Relaxed structures: PdNi4Cu4In3

In PdNi4Cu4In3 at 3 GPa, every Pd atom was replaced by Co or Au. Each began in the structure of PdNi4Cu4In3, and the atoms and the lattice relaxed at 3 GPa within its symmetry.

PdNi4Cu4In3 (P3m1), at 3 GPa, relaxed in PBEsol:
{"group": "P3m1", "cell": {"a": 4.181, "c": 10.407}, "sites": [["Cu", "1b", "1/3", "2/3", 0.0074], ["Cu", "1b", "1/3", "2/3", 0.2436], ["Cu", "1b", "1/3", "2/3", 0.7517], ["Cu", "1c", "2/3", "1/3", 0.6777], ["In", "1a", 0, 0, 0.5874], ["In", "1c", "2/3", "1/3", 0.4053], ["In", "1c", "2/3", "1/3", 0.9223], ["Ni", "1a", 0, 0, 0.3264], ["Ni", "1a", 0, 0, 0.8298], ["Ni", "1b", "1/3", "2/3", 0.4945], ["Ni", "1c", "2/3", "1/3", 0.1688], ["Pd", "1a", 0, 0, 0.0852]]}

PdNi4Cu4In3 (P3m1), at 3 GPa, relaxed in HISS:
{"group": "P3m1", "cell": {"a": 4.215, "c": 10.398}, "sites": [["Cu", "1b", "1/3", "2/3", 0.0087], ["Cu", "1b", "1/3", "2/3", 0.2465], ["Cu", "1b", "1/3", "2/3", 0.7525], ["Cu", "1c", "2/3", "1/3", 0.6736], ["In", "1a", 0, 0, 0.5861], ["In", "1c", "2/3", "1/3", 0.403], ["In", "1c", "2/3", "1/3", 0.9211], ["Ni", "1a", 0, 0, 0.3311], ["Ni", "1a", 0, 0, 0.8295], ["Ni", "1b", "1/3", "2/3", 0.4969], ["Ni", "1c", "2/3", "1/3", 0.1671], ["Pd", "1a", 0, 0, 0.084]]}

CoNi4Cu4In3 (P3m1), at 3 GPa, spin-polarized, relaxed in PBEsol:
{"group": "P3m1", "cell": {"a": 4.144, "c": 10.337}, "sites": [["Co", "1a", 0, 0, 0.0897], ["Cu", "1b", "1/3", "2/3", 0.0127], ["Cu", "1b", "1/3", "2/3", 0.243], ["Cu", "1b", "1/3", "2/3", 0.7547], ["Cu", "1c", "2/3", "1/3", 0.6756], ["In", "1a", 0, 0, 0.5894], ["In", "1c", "2/3", "1/3", 0.4018], ["In", "1c", "2/3", "1/3", 0.9209], ["Ni", "1a", 0, 0, 0.3165], ["Ni", "1a", 0, 0, 0.8386], ["Ni", "1b", "1/3", "2/3", 0.4963], ["Ni", "1c", "2/3", "1/3", 0.1608]]}

CoNi4Cu4In3 (P3m1), at 3 GPa, spin-polarized, relaxed in HISS (doubtful):
{"group": "P3m1", "cell": {"a": 4.197, "c": 10.354}, "sites": [["Co", "1a", 0, 0, 0.0899], ["Cu", "1b", "1/3", "2/3", 0.013], ["Cu", "1b", "1/3", "2/3", 0.2481], ["Cu", "1b", "1/3", "2/3", 0.753], ["Cu", "1c", "2/3", "1/3", 0.6698], ["In", "1a", 0, 0, 0.5889], ["In", "1c", "2/3", "1/3", 0.4009], ["In", "1c", "2/3", "1/3", 0.916], ["Ni", "1a", 0, 0, 0.3256], ["Ni", "1a", 0, 0, 0.8388], ["Ni", "1b", "1/3", "2/3", 0.4961], ["Ni", "1c", "2/3", "1/3", 0.1599]]}

CoNi4Cu4In3 (P3m1), at 3 GPa, spin-polarized, relaxed in HSE06 (doubtful):
{"group": "P3m1", "cell": {"a": 4.207, "c": 10.411}, "sites": [["Co", "1a", 0, 0, 0.0897], ["Cu", "1b", "1/3", "2/3", 0.0134], ["Cu", "1b", "1/3", "2/3", 0.2476], ["Cu", "1b", "1/3", "2/3", 0.7534], ["Cu", "1c", "2/3", "1/3", 0.6709], ["In", "1a", 0, 0, 0.589], ["In", "1c", "2/3", "1/3", 0.4015], ["In", "1c", "2/3", "1/3", 0.9165], ["Ni", "1a", 0, 0, 0.3228], ["Ni", "1a", 0, 0, 0.839], ["Ni", "1b", "1/3", "2/3", 0.4961], ["Ni", "1c", "2/3", "1/3", 0.1601]]}

AuNi4Cu4In3 (P3m1), at 3 GPa, relaxed in PBEsol:
{"group": "P3m1", "cell": {"a": 4.208, "c": 10.437}, "sites": [["Au", "1a", 0, 0, 0.0894], ["Cu", "1b", "1/3", "2/3", 0.0051], ["Cu", "1b", "1/3", "2/3", 0.247], ["Cu", "1b", "1/3", "2/3", 0.7503], ["Cu", "1c", "2/3", "1/3", 0.6732], ["In", "1a", 0, 0, 0.5887], ["In", "1c", "2/3", "1/3", 0.4055], ["In", "1c", "2/3", "1/3", 0.9157], ["Ni", "1a", 0, 0, 0.3319], ["Ni", "1a", 0, 0, 0.8309], ["Ni", "1b", "1/3", "2/3", 0.4945], ["Ni", "1c", "2/3", "1/3", 0.1677]]}

AuNi4Cu4In3 (P3m1), at 3 GPa, relaxed in HISS:
{"group": "P3m1", "cell": {"a": 4.236, "c": 10.464}, "sites": [["Au", "1a", 0, 0, 0.0898], ["Cu", "1b", "1/3", "2/3", 0.006], ["Cu", "1b", "1/3", "2/3", 0.2483], ["Cu", "1b", "1/3", "2/3", 0.7503], ["Cu", "1c", "2/3", "1/3", 0.6709], ["In", "1a", 0, 0, 0.588], ["In", "1c", "2/3", "1/3", 0.4032], ["In", "1c", "2/3", "1/3", 0.9151], ["Ni", "1a", 0, 0, 0.3358], ["Ni", "1a", 0, 0, 0.8314], ["Ni", "1b", "1/3", "2/3", 0.4954], ["Ni", "1c", "2/3", "1/3", 0.1658]]}

AuNi4Cu4In3 (P3m1), at 3 GPa, relaxed in HSE06:
{"group": "P3m1", "cell": {"a": 4.249, "c": 10.51}, "sites": [["Au", "1a", 0, 0, 0.09], ["Cu", "1b", "1/3", "2/3", 0.0065], ["Cu", "1b", "1/3", "2/3", 0.248], ["Cu", "1b", "1/3", "2/3", 0.7504], ["Cu", "1c", "2/3", "1/3", 0.6715], ["In", "1a", 0, 0, 0.5881], ["In", "1c", "2/3", "1/3", 0.4034], ["In", "1c", "2/3", "1/3", 0.9152], ["Ni", "1a", 0, 0, 0.3348], ["Ni", "1a", 0, 0, 0.8314], ["Ni", "1b", "1/3", "2/3", 0.4949], ["Ni", "1c", "2/3", "1/3", 0.1659]]}
